Sn2Si3C4Ge (Cm)

The starting structure is that of SiC (F-43m), with 1/5 of the C replaced by Ge and 2/5 of the Si replaced by Sn in one ordered arrangement.

r2SCAN: meta-GGA DFT (our DFT code), gave the structure
SevenNet-l3i5: machine-learned potential, relaxed for itself

Computing times, on virtual CPUs of a shared Intel Xeon (Granite Rapids) server
Method | k-points | One run
r2SCAN (our DFT code) | 11×11×2 | 4.2 min on 1 CPU
r2SCAN (VASP) | 11×11×2 | not given
r2SCAN+rVV10 (our DFT code) | 11×11×2 | 98 s on 1 CPU
SevenNet-l3i5 | n/a | under 1 s on 1 CPU
One run is the wall time to compute the 10-atom cell from scratch, at fixed geometry with those k-points, plus any analysis of its bands, orbitals and charges, which differs between methods.

To within 0.02 Å, the relaxed crystal has the higher symmetry R3m. In a test of crystals so near a higher symmetry, about one in twenty had stopped over 1 meV per atom short of its minimum. The formation energy's elemental references include diamond-cubic C. The density of states is a broadened average over interpolated bands, and can be 20% or more from the value at the Fermi level itself. A review of the runs doubts the density of states from r2SCAN (our DFT code) and r2SCAN+rVV10 (our DFT code), as the k-mesh, or the interpolation on it, may be too coarse.

Monoclinic, Cm (No. 8), with a = 5.929 Å, b = 3.424 Å, c = 14.428 Å, β = 97.9°
C 2a (0.998, 0, 0.9944), 2a (0.594, 0, 0.7831), 2a (0.205, 0, 0.6144), 2a (0.801, 0, 0.4035)
Si 2a (0.551, 0, 0.6533), 2a (0.758, 0, 0.2734), 2a (0.344, 0, 0.0318)
Ge 2a (0.399, 0, 0.1972)
Sn 2a (0.946, 0, 0.8388), 2a (0.153, 0, 0.4600)

At 0 K, SevenNet-l3i5 finds no imaginary vibration in a supercell of 40 atoms. In r2SCAN it is unstable against its elements.

Formation energy (eV/atom): r2SCAN gives 0.426, SevenNet-l3i5 gives 0.399
Volume per atom (Å³): r2SCAN gives 14.51, SevenNet-l3i5 gives 14.65
Bulk modulus (GPa): SevenNet-l3i5 gives 142
Density of states at E_F (states/eV per atom): r2SCAN gives 0.10

It has no band gap in r2SCAN.